Monoclinic Mg2SrWO6 from first principles

This crystal was built from Ba2SrWO6 (C2/m) by replacing Ba by Cd, then replacing Cd by Mg.

We optimised the atoms and lattice with plane-wave r2SCAN in our DFT code, keeping the symmetry. We then ran the hybrid HSE06 (our DFT code) on the result. For comparison we relaxed it with PBEsol (our DFT code).

Computing times, on virtual CPUs of a shared AMD EPYC server
Method | k-points | One run
r2SCAN (our DFT code) | 5×5×6 | 55 s on 1 CPU
PBEsol (our DFT code) | 5×5×6 | 47 s on 1 CPU
LAK (VASP) | 5×5×6 | not given
TASK (VASP) | 5×5×6 | not given
HSE06 (our DFT code) | 3×3×3 | 51 s on 1 CPU
DD-RSH-CAM+SOC (our DFT code) | 3×3×3 | 5 min on 2 CPUs
One run is the wall time to compute the 10-atom cell from scratch, at fixed geometry with those k-points, plus any analysis of its bands, orbitals and charges, which differs between methods. One run of DD-RSH-CAM+SOC (our DFT code) leaves out the run for its permittivity.

An atom moved by 1.0 Å as the cell relaxed, so its bonds may not be those that it was built with. The cell's proportions changed by 27% as it relaxed. Spin-orbit coupling is left out of the properties listed below, though the crystal holds W.

The crystal is monoclinic (C2/m). Its primitive cell in POSCAR format:
Mg2SrWO6
1.0
5.3806 -2.6911 0.642
5.3806 2.6911 0.642
-2.9948 0 4.2295
O Sr Mg W
6 1 2 1
Direct
0.3773 0.3773 0.0893
0.6227 0.6227 0.9107
0.8625 0.3719 0.449
0.1375 0.6281 0.551
0.6281 0.1375 0.551
0.3719 0.8625 0.449
0 0 0
0.2676 0.2676 0.6638
0.7324 0.7324 0.3362
0.5 0.5 0.5

Property | r2SCAN | HSE06 | PBEsol
Band gap (eV) | 3.41 | 4.46 | 2.96
Formation energy (eV/atom) | −2.737 | n/a | −2.567
Volume per atom (Å³) | 13.28 | n/a | 13.25
Bulk modulus (GPa) | n/a | n/a | 126
Harmonic-mean electron mass (m_e) | 1.036 | n/a | 0.903

In r2SCAN the gap is indirect; the valence edge is mainly O p; the conduction edge is mainly W d. The hybrid DD-RSH-CAM+SOC in our DFT code disagrees on the band gap, giving 6.01 eV.

At 0 K, r2SCAN finds it unstable, with imaginary vibration at the zone centre (down to 54i cm⁻¹).